Crystal record: Hf7Si (I4/mmm)

This crystal was modelled from V7Si (I4/mmm) by replacing V by Hf.

How was it computed?
Structure relaxed by r2SCAN in the program VASP. Relaxed separately: PBEsol (VASP), the machine-learned potential MACE-MPA-0 and LAK (VASP).

Computing times, on virtual CPUs of a shared AMD EPYC server
Method | k-points | One run
r2SCAN (VASP) | 8×8×8 | 5.9 min on 1 CPU
PBEsol (VASP) | 8×8×8 | 2.5 min on 1 CPU
LAK (VASP) | 8×8×8 | 3.5 min on 4 CPUs
mTASK (VASP) | 8×8×8 | 2.2 min on 2 CPUs
MACE-MPA-0 | n/a | under 1 s on 1 CPU
One run is the wall time to compute the 8-atom cell from scratch, at fixed geometry with those k-points, plus any analysis of its bands, orbitals and charges, which differs between methods.

A machine-learned potential finds that this structure, once disturbed, distorts and gains at least 80 meV per atom. Optical values are for the mean permittivity over polarisations, from direct transitions, broadened by 0.1 eV or more, and lack excitons, local fields and phonons. They have a k-mesh of their own (12×12×12), which can leave them a few per cent off. Free electrons have Gaussian fillings of 0.2 eV here, and an assumed damping of 0.1 eV. In tests on known metals, the reflectance of orange or red light was typically 5 points off, but up to 30 in coloured ones such as copper and gold. In tests on known crystals, the index and extinction at 193 nm were typically 0.1 off, and at times 0.6. The density of states is a broadened average over interpolated bands, and can be 20% or more from the value at the Fermi level itself.

What does the calculation predict?
Property | Method and value
Formation energy (eV/atom) | r2SCAN gives 0.011, PBEsol gives −0.033, MACE-MPA-0 gives 0.000, LAK gives 0.064
Volume per atom (Å³) | r2SCAN gives 20.86, PBEsol gives 20.23, MACE-MPA-0 gives 20.84, LAK gives 21.84
Reflectance at 589 nm (%) | r2SCAN gives 54.1, PBEsol gives 57.7
Refractive index at 589 nm | r2SCAN gives 2.71, PBEsol gives 2.91
Extinction coefficient at 193 nm | r2SCAN gives 2.28, PBEsol gives 2.40
Density of states at E_F (states/eV per atom) | r2SCAN gives 1.08, PBEsol gives 1.15, LAK gives 0.81

It has no band gap in r2SCAN, and the states at the Fermi level are mainly Hf d.

What is known of its stability?
At 0 K, MACE-MPA-0 finds it unstable, with imaginary vibration at the zone centre (down to 68i cm⁻¹).

Where are the atoms?
data_Hf7Si
_symmetry_space_group_name_H-M 'I4/mmm'
_symmetry_Int_Tables_number 139
_cell_length_a 5.066
_cell_length_b 5.066
_cell_length_c 13.005
_cell_angle_alpha 90
_cell_angle_beta 90
_cell_angle_gamma 90
loop_
_atom_site_label
_atom_site_fract_x
_atom_site_fract_y
_atom_site_fract_z
Si1 0 0 0.5
Hf1 0 0 0
Hf2 0 0 0.2452
Hf3 0 0.5 0.1154